Al3Ga3As4P2 (Cm)

Al3Ga3As4P2 was modelled from InGaAs2 (Cm; itself made from InAs by substitution) by replacing In by Al, then replacing 33.3% of the As by P in an ordered pattern.

How was it computed?
The geometry is from PBEsol (VASP, 450 eV cutoff) under symmetry constraints. Single-point runs followed with the hybrid HSE06@PBE (GPAW). Values from the machine-learned potential PET-MAD-S 1.6 follow a separate relaxation.

Computing times, on virtual CPUs of a shared server
Method | k-points | One run
PBEsol (VASP) | 6×3×6 | not given
r2SCAN+D3(BJ) (GPAW) | 6×3×6 | 8.9 min on 2 CPUs
HSE06@PBE (GPAW) | 3×2×3 | 2.1 min on 2 CPUs
PET-MAD-S 1.6 | n/a | under 1 s on 1 CPU
One run is the wall time to compute the 12-atom cell from scratch, at fixed geometry with those k-points, plus any analysis of its bands, orbitals and charges, which differs between methods.

The formation energy's elemental references include orthorhombic P.

What does the calculation predict?
Property | PBEsol | HSE06@PBE | PET-MAD-S 1.6
Band gap (eV) | 1.23 | 2.04 | n/a
Formation energy (eV/atom) | −0.396 | n/a | −0.550
Volume per atom (Å³) | 21.93 | n/a | 22.00
Bulk modulus (GPa) | n/a | n/a | 70

In PBEsol the gap is direct; the valence edge is mainly As p.

What is known of its stability?
At 0 K, PET-MAD-S 1.6 finds no imaginary vibration in a supercell of 24 atoms. Its PBEsol energy of mixing from AlGaAs2 and AlGaP2 in the Cm structure is +12 meV/atom.

Where are the atoms?
data_Al3Ga3As4P2
_symmetry_space_group_name_H-M 'Cm'
_symmetry_Int_Tables_number 8
_cell_length_a 17.226
_cell_length_b 3.961
_cell_length_c 7.926
_cell_angle_alpha 90
_cell_angle_beta 103.32
_cell_angle_gamma 90
loop_
_atom_site_label
_atom_site_fract_x
_atom_site_fract_y
_atom_site_fract_z
Ga1 0.5806 0 0.0481
Ga2 0.2469 0 0.3708
Ga3 0.9182 0 0.2051
P1 0.0005 0 0.0035
As1 0.6643 0 0.8356
As2 0.3331 0 0.6658
As3 0.0016 0 0.4988
P2 0.6668 0 0.3303
As4 0.3336 0 0.1663
Al1 0.2489 0 0.8752
Al2 0.9193 0 0.7146
Al3 0.5861 0 0.5359